Relaxed structures: ZrMo2

Hydrostatic pressure was applied to ZrMo2. The atoms and the lattice relaxed at each pressure.

ZrMo2 (Fd-3m), relaxed in LDA (VASP):
{"group": "Fd-3m", "origin": 2, "cell": {"a": 7.491}, "sites": [["Mo", "16d", 0, 0, 0.5], ["Zr", "8a", 0.125, 0.125, 0.125]]}

ZrMo2 (Fd-3m), relaxed in vdW-DF-C09 (SIESTA):
{"group": "Fd-3m", "origin": 2, "cell": {"a": 7.546}, "sites": [["Mo", "16d", 0, 0, 0.5], ["Zr", "8a", 0.125, 0.125, 0.125]]}

ZrMo2 (Fd-3m), at 2.5 GPa, relaxed in PBEsol (our DFT code):
{"group": "Fd-3m", "origin": 2, "cell": {"a": 7.5}, "sites": [["Mo", "16d", 0, 0, 0.5], ["Zr", "8a", 0.125, 0.125, 0.125]]}

ZrMo2 (Fd-3m), at 2.5 GPa, relaxed in LDA (VASP):
{"group": "Fd-3m", "origin": 2, "cell": {"a": 7.462}, "sites": [["Mo", "16d", 0, 0, 0.5], ["Zr", "8a", 0.125, 0.125, 0.125]]}

ZrMo2 (Fd-3m), at 2.5 GPa, relaxed in r2SCAN (our DFT code):
{"group": "Fd-3m", "origin": 2, "cell": {"a": 7.56}, "sites": [["Mo", "16d", 0, 0, 0.5], ["Zr", "8a", 0.125, 0.125, 0.125]]}

ZrMo2 (Fd-3m), at 2.5 GPa, relaxed in vdW-DF-C09 (SIESTA):
{"group": "Fd-3m", "origin": 2, "cell": {"a": 7.517}, "sites": [["Mo", "16d", 0, 0, 0.5], ["Zr", "8a", 0.125, 0.125, 0.125]]}

ZrMo2 (Fd-3m), at 5 GPa, relaxed in PBEsol (our DFT code):
{"group": "Fd-3m", "origin": 2, "cell": {"a": 7.472}, "sites": [["Mo", "16d", 0, 0, 0.5], ["Zr", "8a", 0.125, 0.125, 0.125]]}

ZrMo2 (Fd-3m), at 5 GPa, relaxed in LDA (VASP):
{"group": "Fd-3m", "origin": 2, "cell": {"a": 7.435}, "sites": [["Mo", "16d", 0, 0, 0.5], ["Zr", "8a", 0.125, 0.125, 0.125]]}

ZrMo2 (Fd-3m), at 5 GPa, relaxed in r2SCAN (our DFT code):
{"group": "Fd-3m", "origin": 2, "cell": {"a": 7.531}, "sites": [["Mo", "16d", 0, 0, 0.5], ["Zr", "8a", 0.125, 0.125, 0.125]]}

ZrMo2 (Fd-3m), at 5 GPa, relaxed in vdW-DF-C09 (SIESTA):
{"group": "Fd-3m", "origin": 2, "cell": {"a": 7.489}, "sites": [["Mo", "16d", 0, 0, 0.5], ["Zr", "8a", 0.125, 0.125, 0.125]]}

ZrMo2 (Fd-3m), at 10 GPa, relaxed in PBEsol (our DFT code):
{"group": "Fd-3m", "origin": 2, "cell": {"a": 7.418}, "sites": [["Mo", "16d", 0, 0, 0.5], ["Zr", "8a", 0.125, 0.125, 0.125]]}

ZrMo2 (Fd-3m), at 10 GPa, relaxed in LDA (VASP):
{"group": "Fd-3m", "origin": 2, "cell": {"a": 7.384}, "sites": [["Mo", "16d", 0, 0, 0.5], ["Zr", "8a", 0.125, 0.125, 0.125]]}

ZrMo2 (Fd-3m), at 10 GPa, relaxed in r2SCAN (our DFT code):
{"group": "Fd-3m", "origin": 2, "cell": {"a": 7.475}, "sites": [["Mo", "16d", 0, 0, 0.5], ["Zr", "8a", 0.125, 0.125, 0.125]]}

ZrMo2 (Fd-3m), at 10 GPa, relaxed in vdW-DF-C09 (SIESTA):
{"group": "Fd-3m", "origin": 2, "cell": {"a": 7.434}, "sites": [["Mo", "16d", 0, 0, 0.5], ["Zr", "8a", 0.125, 0.125, 0.125]]}
